Relaxed structures: BiSbSeTe2

In a sheet of BiSbSeTe2, a fraction x of the Se atoms was replaced by S. Every composition used one cell of 10 atoms with 2 of these sites, and the atoms and the in-plane lattice relaxed.

A sheet of Bi2Sb2SeSTe4, relaxed in PBE (VASP):
10
Lattice="0 -7.4 0 4.274 0 0 0 0 20.3517" pbc="T T F"
Te 2.137 -6.081 6.518
Te 0 -2.538 6.474
Bi 2.137 -1.231 8.206
Sb 0 -4.936 8.319
Te 2.137 -3.705 10.322
Te 0 -7.37 10.361
Bi 2.137 -6.138 12.418
Sb 0 -2.543 12.444
S 0 -4.809 13.714
Se 2.137 -1.349 13.859

A sheet of BiSbSTe2, relaxed in PBE (VASP):
10
Lattice="0 -7.3606 0 4.2469 0 0 0 0 20.3069" pbc="T T F"
Te 0 -2.53 6.45
Te 2.123 -6.058 6.492
Bi 2.123 -1.229 8.204
Sb 0 -4.911 8.299
Te 0 -7.33 10.349
Te 2.123 -3.696 10.334
Bi 2.123 -6.121 12.445
Sb 0 -2.487 12.439
S 0 -4.774 13.722
S 2.123 -1.346 13.67
